Relaxed structures: InGaS3

Films of InGaS3 with (11-20) faces were cut to different thicknesses. Each has the bulk's composition, and bare surfaces. The in-plane lattice was held at the bulk's, and all atoms relaxed.

InGaS3 (R3c), relaxed in r2SCAN+D3(BJ):
{"group": "R3c", "cell": {"a": 6.359, "c": 17.047}, "sites": [["Ga", "6a", 0, 0, 0.3552], ["In", "6a", 0, 0, 0.1418], ["S", "18b", 0.0459, 0.3542, 0.4176]]}

The (11-20) surface of InGaS3 (R3c), 6.4 Å film, relaxed in r2SCAN:
20
Lattice="9.3321 -0.0152 0 -0.5806 6.7799 0 0 0 18.7511" pbc="T T F"
S 2.202 3.289 6.493
S 8.12 1.107 6.681
S 5.188 5.632 6.755
Ga 3.524 4.481 7.779
In 5.861 1.259 7.897
In 0.939 1.769 8.016
Ga 7.343 5.905 7.995
S 0.272 5.887 8.355
S 3.575 0.952 8.764
S 6.733 3.542 8.823
S 7.024 0.152 9.928
S 3.285 4.342 9.987
S 0.562 2.497 10.397
In 0.648 5.159 10.735
Ga 7.634 2.515 10.756
In 5.571 4.649 10.854
Ga 3.814 1.091 10.972
S 5.479 2.242 11.996
S 7.829 4.497 12.07
S 1.912 6.679 12.258

The (11-20) surface of InGaS3 (R3c), 6.4 Å film, relaxed in r2SCAN+D3(BJ):
20
Lattice="9.2847 -0.0054 0 -0.5706 6.7412 0 0 0 18.7511" pbc="T T F"
S 2.2 3.273 6.494
S 8.084 1.118 6.676
S 5.169 5.605 6.749
Ga 3.505 4.472 7.787
In 5.83 1.276 7.882
In 0.94 1.759 8.019
Ga 7.308 5.872 7.989
S 0.28 5.842 8.35
S 3.556 0.927 8.759
S 6.699 3.535 8.832
S 6.984 0.164 9.919
S 3.271 4.298 9.992
S 0.566 2.472 10.401
In 0.654 5.13 10.732
Ga 7.594 2.501 10.762
In 5.544 4.646 10.869
Ga 3.79 1.102 10.964
S 5.455 2.234 12.002
S 7.798 4.488 12.075
S 1.915 6.644 12.257

The (11-20) surface of InGaS3 (R3c), 9.5 Å film, relaxed in r2SCAN:
30
Lattice="9.3321 -0.0152 0 -0.5806 6.7799 0 0 0 21.9294" pbc="T T F"
S 1.838 3.257 6.274
S 4.323 5.86 6.397
S 8.21 0.53 6.605
Ga 2.813 4.771 7.585
In 5.898 0.934 7.736
In 1.038 1.561 7.774
Ga 7.783 5.624 8.154
S 0.671 5.855 8.604
S 6.819 3.682 8.723
S 3.664 1.128 8.774
S 7.242 0.226 9.832
S 3.404 4.446 9.896
S 0.753 2.452 10.14
Ga 3.37 2.147 10.725
In 5.767 4.875 10.864
In 1.1 4.883 11.065
Ga 8.036 2.14 11.204
S 5.419 2.445 11.789
S 8.07 4.439 12.033
S 2.576 0.234 12.097
S 8.33 1.121 13.156
S 2.153 3.689 13.206
S 5.337 5.848 13.325
Ga 3.117 5.631 13.775
In 1.232 0.942 14.193
In 5.704 1.554 14.156
Ga 7.48 4.763 14.344
S 3.544 0.537 15.325
S -0.343 5.868 15.532
S 6.504 3.25 15.655

The (11-20) surface of InGaS3 (R3c), 9.5 Å film, relaxed in r2SCAN+D3(BJ):
30
Lattice="9.2847 -0.0054 0 -0.5706 6.7412 0 0 0 21.9294" pbc="T T F"
S 1.881 3.236 6.279
S 4.342 5.865 6.43
S 8.182 0.551 6.606
Ga 2.825 4.762 7.594
In 5.876 1.025 7.749
In 1.061 1.548 7.78
Ga 7.721 5.592 8.136
S 0.658 5.796 8.6
S 6.779 3.632 8.727
S 3.639 1.099 8.807
S 7.192 0.212 9.822
S 3.383 4.422 9.908
S 0.745 2.422 10.144
Ga 3.322 2.13 10.746
In 5.712 4.858 10.886
In 1.07 4.861 11.043
Ga 7.964 2.128 11.183
S 5.387 2.419 11.785
S 8.025 4.419 12.022
S 2.55 0.214 12.108
S 8.281 1.096 13.122
S 2.137 3.634 13.202
S 5.3 5.793 13.329
Ga 3.079 5.595 13.794
In 5.704 1.546 14.15
In 1.234 1.028 14.181
Ga 7.467 4.759 14.335
S 3.54 0.554 15.323
S -0.3 5.868 15.499
S 6.523 3.233 15.65

The (11-20) surface of InGaS3 (R3c), 12.7 Å film, relaxed in r2SCAN:
40
Lattice="9.3321 -0.0152 0 -0.5806 6.7799 0 0 0 25.1076" pbc="T T F"
S 3.645 6.2 5.946
S 1.627 3.073 6.174
S 7.76 0.515 6.402
Ga 2.25 4.957 7.14
In 9.062 2.354 7.445
S 6.94 3.734 7.391
In 5.48 0.263 7.819
Ga 7.83 5.77 7.934
S 0.637 5.97 8.488
S 3.961 1.751 9.193
S 3.434 5.027 9.251
In 5.571 3.803 9.498
S 6.464 6.306 9.688
S 0.462 2.172 9.891
In 1.477 4.48 10.582
Ga 4.149 1.502 11.433
Ga 8.299 2.463 11.533
S 8.621 4.746 11.716
S 6.061 2.775 11.767
S 2.535 6.553 12.534
S 2.826 3.163 12.574
S 5.77 6.165 13.34
S 8.911 1.356 13.392
Ga 8.009 5.853 13.574
Ga 3.859 4.892 13.675
In 1.768 1.09 14.526
S 0.172 5.562 15.217
S 6.755 2.916 15.42
In 5.861 0.413 15.61
S 3.725 1.637 15.857
S 3.671 5.141 15.915
S 0.928 2.58 16.62
Ga 8.12 2.38 17.174
In 5.19 3.653 17.289
S 7.23 0.344 17.716
In 8.771 5.744 17.662
Ga 2.541 1.568 17.968
S 7.47 3.905 18.706
S 1.337 6.463 18.934
S 3.935 2.81 19.161

The (11-20) surface of InGaS3 (R3c), 12.7 Å film, relaxed in r2SCAN+D3(BJ):
40
Lattice="9.2847 -0.0054 0 -0.5706 6.7412 0 0 0 25.1076" pbc="T T F"
S 3.648 6.166 5.981
S 1.669 3.033 6.237
S 7.734 0.52 6.419
Ga 2.269 4.929 7.191
In 9.042 2.337 7.489
S 6.912 3.711 7.452
In 5.461 0.305 7.841
Ga 7.796 5.751 7.968
S 0.647 5.939 8.521
S 3.915 1.772 9.195
S 3.43 5.042 9.313
In 5.546 3.808 9.55
S 6.445 6.322 9.72
S 0.48 2.134 9.924
In 1.466 4.453 10.615
Ga 4.102 1.486 11.423
Ga 8.24 2.425 11.534
S 8.547 4.711 11.706
S 6.007 2.748 11.797
S 2.497 6.503 12.518
S 2.782 3.133 12.589
S 5.722 6.118 13.311
S 8.832 1.34 13.402
Ga 7.955 5.795 13.574
Ga 3.817 4.857 13.685
In 1.752 1.082 14.493
S 0.195 5.504 15.184
S 6.73 2.951 15.388
In 5.831 0.437 15.558
S 3.716 1.672 15.794
S 3.63 5.143 15.913
S 0.932 2.568 16.586
Ga 8.082 2.38 17.139
In 5.176 3.675 17.267
In 8.757 5.707 17.619
S 7.197 0.341 17.656
Ga 2.555 1.558 17.917
S 7.449 3.891 18.689
S 1.384 6.404 18.871
S 3.933 2.795 19.127
